Relaxed structures: PtNi6Ge

One point defect at a time was put into PtNi6Ge: Pt-on-Ni antisite (site 1 of 2); Pt-on-Ni antisite (site 2 of 2); H interstitial. The perfect cell has 24 atoms. Its lattice was held, and the atoms relaxed.

PtNi6Ge (P-6m2), spin-polarized, relaxed in PBEsol:
{"group": "P-6m2", "cell": {"a": 5.026, "c": 4.141}, "sites": [["Ge", "1f", "2/3", "1/3", 0.5], ["Ni", "3j", 0.0036, 0.5018, 0], ["Ni", "3k", 0.1693, 0.3386, 0.5], ["Pt", "1a", 0, 0, 0]]}

A neutral Pt-on-Ni antisite (site 1 of 2) in PtNi6Ge (P-6m2), 24-atom cell, spin-polarized, relaxed in PBEsol:
24
Lattice="-2.5132 4.353 -4.1408 -5.0264 0 4.1408 2.5132 4.353 4.1408" pbc="T T T"
Ni -3.753 2.183 -0.003
Ni -1.313 2.153 -0.007
Ni -5.019 4.33 -0.015
Pt -2.514 4.354 0
Ni -0.008 4.414 0.007
Ni -3.746 6.534 0.015
Ni -1.254 6.512 0.003
Pt -0.033 8.654 0.004
Ge -5.061 2.913 2.011
Ni -2.483 2.89 2.045
Ni -1.262 0.742 2.075
Ge -0.026 2.926 2.13
Ni -6.257 5.059 2.096
Ni -3.787 5.074 2.066
Ni -1.234 5.101 2.065
Ni 1.24 5.088 2.07
Ni -5.002 7.229 2.091
Ni -0.008 7.225 2.076
Ge -2.508 7.252 2.07
Pt -3.767 2.175 4.141
Pt -2.484 4.408 4.137
Ni 0 4.376 4.148
Ni -3.789 6.518 4.134
Ni -1.222 5.07 6.19

A neutral Pt-on-Ni antisite (site 2 of 2) in PtNi6Ge (P-6m2), 24-atom cell, spin-polarized, relaxed in PBEsol:
24
Lattice="-2.5132 4.353 -4.1408 -5.0264 0 4.1408 2.5132 4.353 4.1408" pbc="T T T"
Ni -1.305 5.121 -2.086
Ni -5.031 4.353 -0.053
Ni -3.741 2.16 0
Ni -1.261 2.165 -0.009
Pt -2.494 4.338 -0.046
Pt -7.538 4.352 0
Ni -0.004 4.351 0.048
Ni -1.233 6.514 0.015
Ni -3.74 0.734 2.077
Ni -1.274 0.755 2.051
Ge -5.042 2.837 2.076
Ni -2.499 2.87 2.061
Ge -0.01 2.908 2.07
Pt -3.83 5.113 2.07
Ni -1.222 5.082 2.08
Ni 1.223 5.079 2.09
Ni 0.008 7.225 2.064
Ge -2.465 7.301 2.065
Ni -3.745 2.164 4.126
Ni -1.257 2.181 4.093
Pt -2.49 4.345 4.187
Ni 0.008 4.363 4.15
Ni -3.772 6.534 4.194
Ni -2.574 2.923 6.227

A neutral H interstitial in PtNi6Ge (P-6m2), 24-atom cell, spin-polarized, relaxed in PBEsol:
{"group": "R3", "cell": {"a": 8.706, "c": 12.422}, "sites": [["Ge", "9b", 0.0011, 0.3336, 0.8235], ["H", "3a", 0, 0, 0.5703], ["Ni", "9b", 0, 0.8361, 0.1568], ["Ni", "9b", 0, 0.8336, 0.4893], ["Ni", "9b", 0.0004, 0.165, 0.3227], ["Ni", "9b", 0.1641, 0.164, 0.8238], ["Ni", "9b", 0.1648, 0.0003, 0.9901], ["Ni", "9b", 0.1652, 0.4984, 0.3253], ["Pt", "9b", 0.0003, 0.6654, 0.657]]}
